Relaxed structures: MnO2

Biaxial strain was applied to MnO2 in the (001) plane. Positive strain is tensile. The atoms and the rest of the lattice relaxed, so that the only stress is the imposed one.

MnO2 (P42/mnm), -0.5% biaxial strain in the (001) plane, spin-polarized, relaxed in PBEsol (VASP):
{"group": "P4_2/mnm", "cell": {"a": 4.354, "c": 2.842}, "sites": [["Mn", "2a", 0, 0, 0], ["O", "4f", 0.1965, 0.8035, 0.5]]}

MnO2 (P42/mnm), -1% biaxial strain in the (001) plane, spin-polarized, relaxed in PBEsol (VASP):
{"group": "P4_2/mnm", "cell": {"a": 4.332, "c": 2.853}, "sites": [["Mn", "2a", 0, 0, 0], ["O", "4f", 0.1962, 0.8038, 0.5]]}

MnO2 (P42/mnm), -1.5% biaxial strain in the (001) plane, spin-polarized, relaxed in PBEsol (VASP):
{"group": "P4_2/mnm", "cell": {"a": 4.31, "c": 2.864}, "sites": [["Mn", "2a", 0, 0, 0], ["O", "4f", 0.1959, 0.8041, 0.5]]}

MnO2 (P42/mnm), -1.5% biaxial strain in the (001) plane, other dimensions held, spin-polarized, relaxed in PBEsol (VASP):
{"group": "P4_2/mnm", "cell": {"a": 4.31, "c": 2.831}, "sites": [["Mn", "2a", 0, 0, 0], ["O", "4f", 0.1968, 0.8032, 0.5]]}
